Relaxed structures from a DFT study of 3C-SiC (F-43m) with P on 1.56% of the C sites (7.6×10²⁰ cm⁻³); periodic array of neutral dopants, at the undoped r2SCAN lattice

They can include metastable forms, forms that only their symmetry keeps from distorting, and reference structures, such as a clean host or a free molecule. Many lattices were held, and may come from another functional.

A doped cell (63 C, 1 P and 64 Si atoms), relaxed in r2SCAN on the undoped crystal's lattice:
128
Lattice="0 8.7134 8.7134 8.7134 0 8.7134 8.7134 8.7134 0" pbc="T T T"
C 1.091 1.123 1.123
C 3.268 3.269 1.09
C 5.445 5.445 1.09
C 7.59 7.622 1.123
Si 4.356 2.178 2.178
Si 6.535 4.357 2.178
Si 8.712 6.534 2.191
Si 10.893 8.715 2.191
C 3.268 1.09 3.269
C 1.094 3.268 3.268
C 5.446 3.268 3.268
C 3.268 5.445 3.266
C 7.623 5.445 3.269
C 5.446 7.619 3.268
C 9.803 7.624 3.27
C 7.622 9.805 3.271
Si 6.535 2.178 4.357
Si 4.356 4.357 4.357
Si 8.711 4.359 4.359
Si 6.537 6.533 4.359
Si 10.894 6.533 4.361
Si 8.711 8.715 4.361
Si 13.068 8.715 4.359
Si 6.535 10.892 4.357
Si 10.894 10.889 4.359
C 5.445 1.09 5.445
C 3.268 3.266 5.445
C 7.623 3.269 5.445
C 1.091 5.412 5.412
C 5.447 5.445 5.445
C 9.803 5.446 5.446
C 3.301 7.622 5.412
C 7.624 7.624 5.446
C 11.981 7.624 5.446
C 5.449 9.805 5.444
C 9.802 9.803 5.446
C 7.622 11.978 5.444
Si 8.712 2.191 6.534
Si 6.537 4.359 6.533
Si 10.894 4.361 6.533
Si 4.37 6.534 6.534
Si 8.713 6.535 6.535
Si 13.066 6.533 6.533
Si 6.539 8.715 6.533
Si 10.892 8.714 6.535
Si 15.235 8.715 6.534
Si 8.711 10.888 6.533
Si 13.068 10.889 6.533
Si 10.893 13.057 6.534
C 7.59 1.123 7.622
C 5.446 3.268 7.619
C 9.803 3.27 7.624
C 3.301 5.412 7.622
C 7.624 5.446 7.624
C 11.981 5.446 7.624
P 1.089 7.624 7.624
C 5.448 7.624 7.624
C 9.803 7.624 7.624
C 14.157 7.624 7.624
C 3.301 9.836 7.626
C 7.624 9.803 7.624
C 11.981 9.803 7.624
C 5.446 11.981 7.629
C 9.803 11.979 7.624
C 7.59 14.125 7.626
Si 10.893 2.191 8.715
Si 8.711 4.361 8.715
Si 13.068 4.359 8.715
Si 6.539 6.533 8.715
Si 10.892 6.535 8.714
Si 15.235 6.534 8.715
Si 4.37 8.715 8.715
Si 8.713 8.714 8.714
Si 13.066 8.715 8.715
Si 6.537 10.889 8.715
Si 10.894 10.888 8.715
Si 15.227 10.913 8.718
Si 13.092 13.049 8.718
Si 8.712 13.057 8.715
Si 17.279 8.861 8.861
Si 11.039 15.101 8.861
C 7.622 3.271 9.805
C 5.449 5.444 9.805
C 9.802 5.446 9.803
C 3.301 7.626 9.836
C 7.624 7.624 9.803
C 11.981 7.624 9.803
C 5.447 9.803 9.803
C 9.803 9.803 9.803
C 14.156 9.805 9.805
C 7.623 11.98 9.803
C 11.983 11.978 9.805
C 9.8 14.125 9.836
Si 6.535 4.357 10.892
Si 10.894 4.359 10.889
Si 8.711 6.533 10.888
Si 13.068 6.533 10.889
Si 6.537 8.715 10.889
Si 10.894 8.715 10.888
Si 15.227 8.718 10.913
Si 8.711 10.889 10.889
Si 13.07 10.892 10.892
Si 17.422 10.913 10.913
Si 10.896 13.049 10.913
Si 13.092 15.244 10.913
C 7.622 5.444 11.978
C 5.446 7.629 11.981
C 9.803 7.624 11.979
C 7.623 9.803 11.98
C 11.983 9.805 11.978
C 9.798 11.981 11.981
C 14.159 11.981 11.981
C 11.983 14.157 11.984
Si 13.092 8.718 13.049
Si 10.896 10.913 13.049
Si 17.422 13.049 13.049
Si 15.227 15.244 13.049
Si 10.893 6.534 13.057
Si 8.712 8.715 13.057
Si 13.07 13.07 13.07
C 7.59 7.626 14.125
C 9.8 9.836 14.125
C 11.983 11.984 14.157
C 14.156 14.157 14.157
Si 11.039 8.861 15.101
Si 17.279 15.101 15.101
Si 13.092 10.913 15.244
Si 15.227 13.049 15.244
